Relaxed structures: Mg4SnGeSi2N8

A uniaxial stress strained Mg4SnGeSi2N8 along [001]. Positive strain is tensile. Indices refer to the conventional cell of the ordered crystal (P1). The atoms and the rest of the lattice relaxed, so that the only stress is the imposed one.

Mg4SnGeSi2N8 (P1), -2% uniaxial strain along [001], relaxed in PBEsol:
16
Lattice="0.0055 5.1832 0.0005 0.0074 0.0043 5.5162 6.5042 0.0001 -0.0003" pbc="T T T"
N 0.977 0.54 0.265
Sn 0.826 2.594 0.399
Mg 4.046 2.615 0.502
N 3.828 0.528 0.641
Mg 0.87 0.044 2.337
Si 4.045 0.022 2.34
N 0.739 3.127 2.367
N 4.198 3.452 2.359
N 5.505 0.741 3.002
Ge 5.643 2.609 3.148
Mg 2.529 2.632 3.249
N 2.689 0.515 3.394
N 5.659 3.14 4.912
Mg 5.596 0.044 5.014
N 2.469 3.438 5.102
Si 2.507 5.174 5.1

Mg4SnGeSi2N8 (P1), -1% uniaxial strain along [001], relaxed in PBEsol:
16
Lattice="0.0055 5.1704 0.0002 0.0076 0.0039 5.4951 6.5706 0.0001 -0.0001" pbc="T T T"
N 0.995 0.537 0.257
Sn 0.836 2.593 0.393
Mg 4.088 2.612 0.494
N 3.865 0.525 0.632
Mg 0.876 0.049 2.336
Si 4.085 0.022 2.331
N 0.74 3.115 2.365
N 4.242 3.439 2.357
N 5.555 0.736 2.985
Ge 5.698 2.604 3.135
Mg 2.554 2.629 3.229
N 2.719 0.512 3.374
N 5.721 3.129 4.901
Mg 5.656 0.048 5.003
N 2.494 3.426 5.088
Si 2.535 5.162 5.08

Mg4SnGeSi2N8 (P1), +1% uniaxial strain along [001], relaxed in PBEsol:
16
Lattice="0.0054 5.1434 -0.0001 0.0079 0.0036 5.4515 6.7033 -0.0002 0.0001" pbc="T T T"
N 1.03 0.53 0.241
Sn 0.856 2.588 0.38
Mg 4.171 2.604 0.479
N 3.939 0.518 0.615
Si 4.166 0.023 2.313
Mg 0.889 0.06 2.332
N 0.743 3.09 2.363
N 4.331 3.414 2.352
N 5.655 0.725 2.95
Ge 5.809 2.593 3.106
Mg 2.603 2.624 3.189
N 2.779 0.506 3.333
N 5.843 3.104 4.88
Mg 5.775 0.057 4.978
Si 2.59 5.136 5.039
N 2.543 3.399 5.061

Mg4SnGeSi2N8 (P1), +2% uniaxial strain along [001], relaxed in PBEsol:
16
Lattice="0.0053 5.1293 -0.0003 0.008 0.0034 5.4291 6.7697 -0.0004 0.0001" pbc="T T T"
N 1.048 0.527 0.233
Sn 0.866 2.586 0.373
Mg 4.212 2.6 0.471
N 3.976 0.514 0.606
Si 4.206 0.023 2.304
Mg 0.895 0.065 2.33
N 4.375 3.401 2.349
N 0.745 3.077 2.361
N 5.705 0.719 2.932
Ge 5.864 2.587 3.091
Mg 2.627 2.621 3.168
N 2.809 0.502 3.313
N 5.904 3.091 4.869
Mg 5.834 0.061 4.965
N 2.567 3.385 5.048
Si 2.618 5.123 5.018

Mg4SnGeSi2N8 (P1), +2% uniaxial strain along [001], other dimensions held, relaxed in PBEsol:
16
Lattice="0.0056 5.1571 0 0.0079 0.0037 5.4734 6.7697 0 0" pbc="T T T"
N 1.049 0.534 0.237
Sn 0.865 2.598 0.378
Mg 4.212 2.615 0.48
N 3.975 0.515 0.619
Si 4.206 0.023 2.324
Mg 0.895 0.062 2.341
N 0.744 3.093 2.371
N 4.377 3.423 2.367
N 5.704 0.728 2.958
Ge 5.865 2.6 3.116
Mg 2.627 2.635 3.202
N 2.812 0.503 3.348
N 5.906 3.107 4.9
Mg 5.834 0.058 4.997
N 2.564 3.408 5.088
Si 2.618 5.151 5.062
